Computed properties of SnGaBO4 (Pnma)

This crystal was derived from PbGaBO4 (Pnma) by replacing Pb by Sn.

Method
r2SCAN: meta-GGA DFT (VASP), gave the structure
G0W0@r2SCAN: many-body GW (VASP), at the r2SCAN geometry
PBEsol: plane-wave DFT (VASP), relaxed for itself

Computing times, on virtual CPUs of a shared Intel Xeon server
Method | k-points | One run
r2SCAN (VASP) | 4×3×3 | 5 min on 8 CPUs
PBEsol (VASP) | 4×3×3 | 3.7 min on 4 CPUs
revTPSS (VASP) | 4×3×3 | 9.7 min on 4 CPUs
TASK (VASP) | 4×3×3 | 33 min on 4 CPUs
B3LYP (VASP) | 2×2×2 | 10 min on 16 CPUs
HSE06 (VASP) | 2×2×2 | 10 min on 16 CPUs
G0W0@r2SCAN (VASP) | 2×2×1 | 8.8 min on 16 CPUs
One run is the wall time to compute the 28-atom cell from scratch, at fixed geometry with those k-points, plus any analysis of its bands, orbitals and charges, which differs between methods.

The G0W0@r2SCAN k-mesh misses a band edge, which was reached by a step of 0.08 eV along the r2SCAN bands.

Structure
data_SnGaBO4
_symmetry_space_group_name_H-M 'Pnma'
_symmetry_Int_Tables_number 62
_cell_length_a 7.324
_cell_length_b 5.857
_cell_length_c 7.917
_cell_angle_alpha 90
_cell_angle_beta 90
_cell_angle_gamma 90
loop_
_atom_site_label
_atom_site_fract_x
_atom_site_fract_y
_atom_site_fract_z
B1 0.2786 0.25 0.2295
O1 0.1656 0.25 0.0914
O2 0.099 0.75 0.1268
O3 0.3371 0.0458 0.2992
Ga1 0 0 0
Sn1 0.094 0.25 0.6402

Ga has 6 O at 1.92 to 2.03 Å; Sn has 4 O at 2.20 to 2.32 Å; B has 3 O at 1.37 to 1.39 Å.

Properties
Band gap (eV): r2SCAN gives 3.39, G0W0@r2SCAN gives 4.53, PBEsol gives 2.91
Formation energy (eV/atom): r2SCAN gives −2.119, PBEsol gives −2.011
Volume per atom (Å³): r2SCAN gives 12.13, PBEsol gives 12.09
Harmonic-mean electron mass (m_e): r2SCAN gives 0.786
Harmonic-mean hole mass (m_e): r2SCAN gives 1.79, PBEsol gives 1.80

In r2SCAN the gap is indirect; the valence edge is mainly O p and Sn s.

Stability
At 0 K, the machine-learned potential MACE-MPA-0 finds no imaginary vibration in a supercell of 56 atoms.